Relaxed structures: GeBiSbSe4

In GeBiSbSe4, every Bi atom was replaced by Sc, Ga or In. Each began in the structure of GeBiSbSe4, and the atoms and the lattice relaxed within its symmetry.

GeScSbSe4 (I-4m2), unstable to distortion according to a learned potential, relaxed in PBEsol (VASP):
{"group": "I-4m2", "cell": {"a": 5.552, "c": 10.966}, "sites": [["Ge", "2a", 0, 0, 0], ["Sb", "2d", 0, 0.5, 0.75], ["Sc", "2b", 0, 0, 0.5], ["Se", "4e", 0, 0, 0.258], ["Se", "4f", 0, 0.5, 0.0063]]}

GeGaSbSe4 (I-4m2), unstable to distortion according to a learned potential, relaxed in PBEsol (VASP):
{"group": "I-4m2", "cell": {"a": 5.53, "c": 10.657}, "sites": [["Ga", "2b", 0, 0, 0.5], ["Ge", "2a", 0, 0, 0], ["Sb", "2d", 0, 0.5, 0.75], ["Se", "4e", 0, 0, 0.2575], ["Se", "4f", 0, 0.5, 0.0088]]}

GeInSbSe4 (I-4m2), unstable to distortion according to a learned potential, relaxed in PBEsol (VASP):
{"group": "I-4m2", "cell": {"a": 5.613, "c": 10.975}, "sites": [["Ge", "2a", 0, 0, 0], ["In", "2b", 0, 0, 0.5], ["Sb", "2d", 0, 0.5, 0.75], ["Se", "4e", 0, 0, 0.25], ["Se", "4f", 0, 0.5, 0.0049]]}

GeInSbSe4 (I-4m2), held on the lattice of GeBiSbSe4, relaxed in PBEsol (VASP):
{"group": "I-4m2", "cell": {"a": 5.712, "c": 11.284}, "sites": [["Ge", "2a", 0, 0, 0], ["In", "2b", 0, 0, 0.5], ["Sb", "2d", 0, 0.5, 0.75], ["Se", "4e", 0, 0, 0.2516], ["Se", "4f", 0, 0.5, 0.5009]]}
